Relaxed structures: MgSc2O

In MgSc2O, every Mg atom was replaced by Co or Zn. Each began in the structure of MgSc2O, and the atoms and the lattice relaxed within its symmetry.

MgSc2O (R-3m), relaxed in BLYP (VASP):
{"group": "R-3m", "cell": {"a": 3.273, "c": 23.064}, "sites": [["Mg", "3a", 0, 0, 0], ["O", "3b", 0, 0, 0.5], ["Sc", "6c", 0, 0, 0.2202]]}

MgSc2O (R-3m), relaxed in BEEF-vdW (VASP):
{"group": "R-3m", "cell": {"a": 3.244, "c": 22.992}, "sites": [["Mg", "3a", 0, 0, 0], ["O", "3b", 0, 0, 0.5], ["Sc", "6c", 0, 0, 0.2202]]}

MgSc2O (R-3m), relaxed in r2SCAN+rVV10 (our DFT code):
{"group": "R-3m", "cell": {"a": 3.22, "c": 22.867}, "sites": [["Mg", "3a", 0, 0, 0], ["O", "3b", 0, 0, 0.5], ["Sc", "6c", 0, 0, 0.2195]]}

MgSc2O (R-3m), relaxed in HSE12 (our DFT code):
{"group": "R-3m", "cell": {"a": 3.227, "c": 22.796}, "sites": [["Mg", "3a", 0, 0, 0], ["O", "3b", 0, 0, 0.5], ["Sc", "6c", 0, 0, 0.2194]]}

MgSc2O (R-3m), relaxed in LDA (SIESTA):
{"group": "R-3m", "cell": {"a": 3.169, "c": 22.505}, "sites": [["Mg", "3a", 0, 0, 0], ["O", "3b", 0, 0, 0.5], ["Sc", "6c", 0, 0, 0.2191]]}

CoSc2O (R-3m), relaxed in PBEsol (our DFT code):
{"group": "R-3m", "cell": {"a": 3.08, "c": 19.316}, "sites": [["Co", "3a", 0, 0, 0], ["O", "3b", 0, 0, 0.5], ["Sc", "6c", 0, 0, 0.2373]]}

CoSc2O (R-3m), relaxed in BEEF-vdW (VASP):
{"group": "R-3m", "cell": {"a": 3.131, "c": 19.667}, "sites": [["Co", "3a", 0, 0, 0], ["O", "3b", 0, 0, 0.5], ["Sc", "6c", 0, 0, 0.2378]]}

CoSc2O (R-3m), relaxed in r2SCAN+rVV10 (our DFT code):
{"group": "R-3m", "cell": {"a": 3.095, "c": 19.425}, "sites": [["Co", "3a", 0, 0, 0], ["O", "3b", 0, 0, 0.5], ["Sc", "6c", 0, 0, 0.2377]]}

CoSc2O (R-3m), relaxed in HSE06 (our DFT code):
{"group": "R-3m", "cell": {"a": 3.119, "c": 19.224}, "sites": [["Co", "3a", 0, 0, 0], ["O", "3b", 0, 0, 0.5], ["Sc", "6c", 0, 0, 0.2387]]}

ZnSc2O (R-3m), relaxed in PBEsol (our DFT code):
{"group": "R-3m", "cell": {"a": 3.178, "c": 20.427}, "sites": [["O", "3b", 0, 0, 0.5], ["Sc", "6c", 0, 0, 0.2272], ["Zn", "3a", 0, 0, 0]]}

ZnSc2O (R-3m), relaxed in BLYP (VASP):
{"group": "R-3m", "cell": {"a": 3.272, "c": 20.789}, "sites": [["O", "3b", 0, 0, 0.5], ["Sc", "6c", 0, 0, 0.2282], ["Zn", "3a", 0, 0, 0]]}

ZnSc2O (R-3m), relaxed in BEEF-vdW (VASP):
{"group": "R-3m", "cell": {"a": 3.231, "c": 20.834}, "sites": [["O", "3b", 0, 0, 0.5], ["Sc", "6c", 0, 0, 0.2278], ["Zn", "3a", 0, 0, 0]]}

ZnSc2O (R-3m), relaxed in r2SCAN+rVV10 (our DFT code):
{"group": "R-3m", "cell": {"a": 3.199, "c": 20.417}, "sites": [["O", "3b", 0, 0, 0.5], ["Sc", "6c", 0, 0, 0.2285], ["Zn", "3a", 0, 0, 0]]}

ZnSc2O (R-3m), relaxed in HSE12 (our DFT code):
{"group": "R-3m", "cell": {"a": 3.206, "c": 20.668}, "sites": [["O", "3b", 0, 0, 0.5], ["Sc", "6c", 0, 0, 0.2275], ["Zn", "3a", 0, 0, 0]]}

ZnSc2O (R-3m), relaxed in HSE06 (our DFT code):
{"group": "R-3m", "cell": {"a": 3.208, "c": 20.697}, "sites": [["O", "3b", 0, 0, 0.5], ["Sc", "6c", 0, 0, 0.2274], ["Zn", "3a", 0, 0, 0]]}

ZnSc2O (R-3m), relaxed in LDA (SIESTA):
{"group": "R-3m", "cell": {"a": 3.131, "c": 20.284}, "sites": [["O", "3b", 0, 0, 0.5], ["Sc", "6c", 0, 0, 0.2273], ["Zn", "3a", 0, 0, 0]]}

ZnSc2O (R-3m), held on the lattice of MgSc2O, relaxed in r2SCAN (our DFT code):
{"group": "R-3m", "cell": {"a": 3.229, "c": 22.919}, "sites": [["O", "3b", 0, 0, 0.5], ["Sc", "6c", 0, 0, 0.2243], ["Zn", "3a", 0, 0, 0]]}

ZnSc2O (R-3m), held on the lattice of MgSc2O, relaxed in PBEsol (our DFT code):
{"group": "R-3m", "cell": {"a": 3.206, "c": 22.723}, "sites": [["O", "3b", 0, 0, 0.5], ["Sc", "6c", 0, 0, 0.2231], ["Zn", "3a", 0, 0, 0]]}

ZnSc2O (R-3m), held on the lattice of MgSc2O, relaxed in BEEF-vdW (VASP):
{"group": "R-3m", "cell": {"a": 3.244, "c": 22.992}, "sites": [["O", "3b", 0, 0, 0.5], ["Sc", "6c", 0, 0, 0.2247], ["Zn", "3a", 0, 0, 0]]}

ZnSc2O (R-3m), held on the lattice of MgSc2O, relaxed in r2SCAN+rVV10 (our DFT code):
{"group": "R-3m", "cell": {"a": 3.22, "c": 22.867}, "sites": [["O", "3b", 0, 0, 0.5], ["Sc", "6c", 0, 0, 0.2244], ["Zn", "3a", 0, 0, 0]]}

ZnSc2O (R-3m), held on the lattice of MgSc2O, relaxed in HSE06 (our DFT code):
{"group": "R-3m", "cell": {"a": 3.23, "c": 22.828}, "sites": [["O", "3b", 0, 0, 0.5], ["Sc", "6c", 0, 0, 0.2237], ["Zn", "3a", 0, 0, 0]]}
